Computed properties of Ba2Sr2Li3AgAs4 (Imm2)

Ba2Sr2Li3AgAs4 was built from BaAgP (P63/mmc) by replacing 75% of the Ag by Li in an ordered pattern, then replacing P by As, then replacing 50% of the Ba by Sr in an ordered pattern.

PBEsol: plane-wave DFT (our DFT code), gave the structure
HSE06: hybrid DFT (VASP), at the PBEsol geometry
RS-DDH+SOC: dielectric-dependent hybrid DFT (our DFT code), at the PBEsol geometry

Computing times, on virtual CPUs of a shared AMD EPYC server
Method | k-points | One run
PBEsol (our DFT code) | 6×6×6 | 2.1 min on 1 CPU
r2SCAN (our DFT code) | 6×6×6 | 1.8 min on 1 CPU
MS1 (VASP) | 6×6×6 | not given
HSE06 (VASP) | 3×3×3 | not given
RS-DDH+SOC (our DFT code) | 3×3×3 | 3 min on 6 CPUs
One run is the wall time to compute the 12-atom cell from scratch, at fixed geometry with those k-points, plus any analysis of its bands, orbitals and charges, which differs between methods. One run of RS-DDH+SOC (our DFT code) leaves out the run for its permittivity.

RS-DDH is a range-separated dielectric-dependent hybrid on PBE, with a quarter of exact exchange within the Thomas-Fermi range and a share 1/ε∞ beyond it. By the cell's electronic permittivity in r2SCAN, 1/ε∞ is 11.7%.

The crystal is orthorhombic (Imm2). Its primitive cell in POSCAR format:
Ba2Sr2Li3AgAs4
1.0
-4.5213 0 0
0 7.8085 0
-2.2607 -3.9042 -8.4446
As Li Ag Ba Sr
4 3 1 2 2
Direct
0.375 0.9481 0.25
0.875 0.4708 0.25
0.6291 0.0352 0.7417
0.1209 0.5434 0.7583
0.1271 0.2044 0.7457
0.6229 0.7087 0.7543
0.875 0.7938 0.25
0.375 0.2947 0.25
0.9998 0.002 0.0003
0.7502 0.2517 0.4997
0.5009 0.4977 0.9981
0.2491 0.7495 0.5019

At 0 K, PBEsol finds no imaginary vibration at the zone centre. Its PBEsol energy of mixing from Ba4Li3AgAs4 and Sr4Li3AgAs4 in the Imm2 structure is +8 meV/atom.

Property | Method and value
Band gap (eV) | PBEsol gives 0.69, HSE06 gives 1.37, RS-DDH+SOC gives 1.26
Formation energy (eV/atom) | PBEsol gives −0.960
Volume per atom (Å³) | PBEsol gives 24.84
Bulk modulus (GPa) | PBEsol gives 44
Harmonic-mean hole mass (m_e) | PBEsol gives 0.39
Shear modulus (GPa) | PBEsol gives 32

In PBEsol the gap is indirect; the valence edge is mainly As p.